Relaxed structures: Hf2Zr2CN

In Hf2Zr2CN, every Zr atom was replaced by Ti, Nb or Ta. Each began in the structure of Hf2Zr2CN, and the atoms and the lattice relaxed within its symmetry.

Hf2Zr2CN (Cmmm), relaxed in OFR2 (VASP):
{"group": "Cmmm", "cell": {"a": 7.54, "b": 7.678, "c": 3.314}, "sites": [["C", "2a", 0, 0, 0], ["Hf", "4h", 0.2051, 0, 0.5], ["N", "2c", 0, 0.5, 0.5], ["Zr", "4i", 0, 0.2971, 0]]}

Hf2Zr2CN (Cmmm), relaxed in r2SCAN+SOC (our DFT code):
{"group": "Cmmm", "cell": {"a": 7.574, "b": 7.711, "c": 3.328}, "sites": [["C", "2a", 0, 0, 0], ["Hf", "4h", 0.2042, 0, 0.5], ["N", "2c", 0, 0.5, 0.5], ["Zr", "4i", 0, 0.2974, 0]]}

Hf2Zr2CN (Cmmm), relaxed in optB88-vdW (CP2K):
{"group": "Cmmm", "cell": {"a": 7.564, "b": 7.716, "c": 3.324}, "sites": [["C", "2a", 0, 0, 0], ["Hf", "4h", 0.2051, 0, 0.5], ["N", "2c", 0, 0.5, 0.5], ["Zr", "4i", 0, 0.2965, 0]]}

Hf2Ti2CN (Cmmm), relaxed in r2SCAN (our DFT code):
{"group": "Cmmm", "cell": {"a": 7.033, "b": 7.605, "c": 3.195}, "sites": [["C", "2a", 0, 0, 0], ["Hf", "4j", 0, 0.2078, 0.5], ["N", "2c", 0, 0.5, 0.5], ["Ti", "4g", 0.1978, 0.5, 0]]}

Hf2Ti2CN (Cmmm), relaxed in PBEsol (our DFT code):
{"group": "Cmmm", "cell": {"a": 6.974, "b": 7.573, "c": 3.171}, "sites": [["C", "2a", 0, 0, 0], ["Hf", "4j", 0, 0.2079, 0.5], ["N", "2c", 0, 0.5, 0.5], ["Ti", "4g", 0.1976, 0.5, 0]]}

Hf2Ti2CN (Cmmm), relaxed in OFR2 (VASP):
{"group": "Cmmm", "cell": {"a": 7.007, "b": 7.573, "c": 3.183}, "sites": [["C", "2a", 0, 0, 0], ["Hf", "4j", 0, 0.2084, 0.5], ["N", "2c", 0, 0.5, 0.5], ["Ti", "4g", 0.1981, 0.5, 0]]}

Hf2Ti2CN (Cmmm), relaxed in r2SCAN+SOC (our DFT code):
{"group": "Cmmm", "cell": {"a": 7.03, "b": 7.6, "c": 3.193}, "sites": [["C", "2a", 0, 0, 0], ["Hf", "4j", 0, 0.2078, 0.5], ["N", "2c", 0, 0.5, 0.5], ["Ti", "4g", 0.1978, 0.5, 0]]}

Hf2Ti2CN (Cmmm), relaxed in HSE06 (our DFT code):
{"group": "Cmmm", "cell": {"a": 6.987, "b": 7.62, "c": 3.186}, "sites": [["C", "2a", 0, 0, 0], ["Hf", "4j", 0, 0.2078, 0.5], ["N", "2c", 0, 0.5, 0.5], ["Ti", "4g", 0.1974, 0.5, 0]]}

Hf2Ti2CN (Cmmm), relaxed in optB88-vdW (CP2K):
{"group": "Cmmm", "cell": {"a": 7.038, "b": 7.599, "c": 3.197}, "sites": [["C", "2a", 0, 0, 0], ["Hf", "4j", 0, 0.2081, 0.5], ["N", "2c", 0, 0.5, 0.5], ["Ti", "4g", 0.1983, 0.5, 0]]}

Hf2Nb2CN (Cmmm), relaxed in PBEsol (our DFT code):
{"group": "Cmmm", "cell": {"a": 7.179, "b": 7.57, "c": 3.211}, "sites": [["C", "2a", 0, 0, 0], ["Hf", "4j", 0, 0.209, 0.5], ["N", "2c", 0, 0.5, 0.5], ["Nb", "4g", 0.2032, 0.5, 0]]}

Hf2Nb2CN (Cmmm), relaxed in r2SCAN+SOC (our DFT code):
{"group": "Cmmm", "cell": {"a": 7.226, "b": 7.598, "c": 3.237}, "sites": [["C", "2a", 0, 0, 0], ["Hf", "4j", 0, 0.2095, 0.5], ["N", "2c", 0, 0.5, 0.5], ["Nb", "4g", 0.2041, 0.5, 0]]}

Hf2Nb2CN (Cmmm), relaxed in HSE06 (our DFT code):
{"group": "Cmmm", "cell": {"a": 7.189, "b": 7.613, "c": 3.224}, "sites": [["C", "2a", 0, 0, 0], ["Hf", "4j", 0, 0.2096, 0.5], ["N", "2c", 0, 0.5, 0.5], ["Nb", "4g", 0.2039, 0.5, 0]]}

Hf2Nb2CN (Cmmm), relaxed in optB88-vdW (CP2K):
{"group": "Cmmm", "cell": {"a": 7.253, "b": 7.589, "c": 3.242}, "sites": [["C", "2a", 0, 0, 0], ["Hf", "4j", 0, 0.2096, 0.5], ["N", "2c", 0, 0.5, 0.5], ["Nb", "4g", 0.2049, 0.5, 0]]}

Hf2Ta2CN (Cmmm), relaxed in PBEsol (our DFT code):
{"group": "Cmmm", "cell": {"a": 7.149, "b": 7.614, "c": 3.189}, "sites": [["C", "2a", 0, 0, 0], ["Hf", "4j", 0, 0.2084, 0.5], ["N", "2c", 0, 0.5, 0.5], ["Ta", "4g", 0.203, 0.5, 0]]}

Hf2Ta2CN (Cmmm), relaxed in r2SCAN+SOC (our DFT code):
{"group": "Cmmm", "cell": {"a": 7.171, "b": 7.661, "c": 3.207}, "sites": [["C", "2a", 0, 0, 0], ["Hf", "4j", 0, 0.2089, 0.5], ["N", "2c", 0, 0.5, 0.5], ["Ta", "4g", 0.2031, 0.5, 0]]}

Hf2Ta2CN (Cmmm), relaxed in HSE06 (our DFT code):
{"group": "Cmmm", "cell": {"a": 7.16, "b": 7.694, "c": 3.199}, "sites": [["C", "2a", 0, 0, 0], ["Hf", "4j", 0, 0.2083, 0.5], ["N", "2c", 0, 0.5, 0.5], ["Ta", "4g", 0.2016, 0.5, 0]]}

Hf2Ta2CN (Cmmm), relaxed in optB88-vdW (CP2K):
{"group": "Cmmm", "cell": {"a": 7.194, "b": 7.662, "c": 3.21}, "sites": [["C", "2a", 0, 0, 0], ["Hf", "4j", 0, 0.209, 0.5], ["N", "2c", 0, 0.5, 0.5], ["Ta", "4g", 0.2037, 0.5, 0]]}

Hf2Nb2CN (Cmmm), held on the lattice of Hf2Zr2CN, relaxed in r2SCAN (our DFT code):
{"group": "Cmmm", "cell": {"a": 7.582, "b": 7.711, "c": 3.329}, "sites": [["C", "2a", 0, 0, 0], ["Hf", "4h", 0.209, 0, 0.5], ["N", "2c", 0, 0.5, 0.5], ["Nb", "4i", 0, 0.2908, 0]]}

Hf2Nb2CN (Cmmm), held on the lattice of Hf2Zr2CN, relaxed in PBEsol (our DFT code):
{"group": "Cmmm", "cell": {"a": 7.534, "b": 7.646, "c": 3.301}, "sites": [["C", "2a", 0, 0, 0], ["Hf", "4h", 0.2081, 0, 0.5], ["N", "2c", 0, 0.5, 0.5], ["Nb", "4i", 0, 0.2931, 0]]}

Hf2Nb2CN (Cmmm), held on the lattice of Hf2Zr2CN, relaxed in r2SCAN+SOC (our DFT code):
{"group": "Cmmm", "cell": {"a": 7.575, "b": 7.711, "c": 3.328}, "sites": [["C", "2a", 0, 0, 0], ["Hf", "4h", 0.2091, 0, 0.5], ["N", "2c", 0, 0.5, 0.5], ["Nb", "4i", 0, 0.2905, 0]]}

Hf2Nb2CN (Cmmm), held on the lattice of Hf2Zr2CN, relaxed in HSE06 (our DFT code):
{"group": "Cmmm", "cell": {"a": 7.589, "b": 7.669, "c": 3.324}, "sites": [["C", "2a", 0, 0, 0], ["Hf", "4h", 0.2097, 0, 0.5], ["N", "2c", 0, 0.5, 0.5], ["Nb", "4i", 0, 0.2903, 0]]}

Hf2Nb2CN (Cmmm), held on the lattice of Hf2Zr2CN, relaxed in optB88-vdW (CP2K):
{"group": "Cmmm", "cell": {"a": 7.565, "b": 7.716, "c": 3.324}, "sites": [["C", "2a", 0, 0, 0], ["Hf", "4h", 0.2092, 0, 0.5], ["N", "2c", 0, 0.5, 0.5], ["Nb", "4i", 0, 0.2901, 0]]}
